Trigonal Sn3GeSi2 from first principles

The starting structure is that of Si (Fd-3m), with 1/2 of the Si replaced by Sn and 1/6 of the Si replaced by Ge in one ordered arrangement.

GPAW relaxed the cell in PBE, with GPAW's PBE PAW data sets, plane waves to 550 eV, Gaussian smearing of 0.02 eV. That geometry also served for the hybrid HSE03 (VASP). A copy was also relaxed with the machine-learned potential SevenNet-l3i5 and PBEsol (VASP).

Computing times, on virtual CPUs of a shared server
Method | k-points | One run
PBE (GPAW) | 7×7×3 | 2 min on 2 CPUs
PBEsol (VASP) | 7×7×3 | not given
HSE03 (VASP) | 4×4×2 | not given
SevenNet-l3i5 | n/a | under 1 s on 1 CPU
One run is the wall time to compute the 6-atom cell from scratch, at fixed geometry with those k-points, plus any analysis of its bands, orbitals and charges, which differs between methods.

data_Sn3GeSi2
_symmetry_space_group_name_H-M 'P3m1'
_symmetry_Int_Tables_number 156
_cell_length_a 4.321
_cell_length_b 4.321
_cell_length_c 10.581
_cell_angle_alpha 90
_cell_angle_beta 90
_cell_angle_gamma 120
loop_
_atom_site_label
_atom_site_fract_x
_atom_site_fract_y
_atom_site_fract_z
Si1 0.6667 0.3333 0.591
Si2 0.3333 0.6667 0.9211
Ge1 0.3333 0.6667 0.1507
Sn1 0 0 0.2383
Sn2 0 0 0.5093
Sn3 0.6667 0.3333 0.8396

Property | PBE | HSE03 | SevenNet-l3i5 | PBEsol
Band gap (eV) | 0.00 | 0.32 | n/a | 0.00
Formation energy (eV/atom) | 0.101 | n/a | 0.120 | 0.097
Volume per atom (Å³) | 28.51 | n/a | 28.29 | 27.42
Bulk modulus (GPa) | 52 | n/a | 48 | n/a
Highest TO phonon at Γ (cm⁻¹) | 359 | n/a | 335 | n/a

It has no band gap in PBE. mBJ in the program VASP has no result, as it failed a test of convergence.

At 0 K, PBE finds no imaginary vibration at the zone centre. In PBE it is unstable against its elements.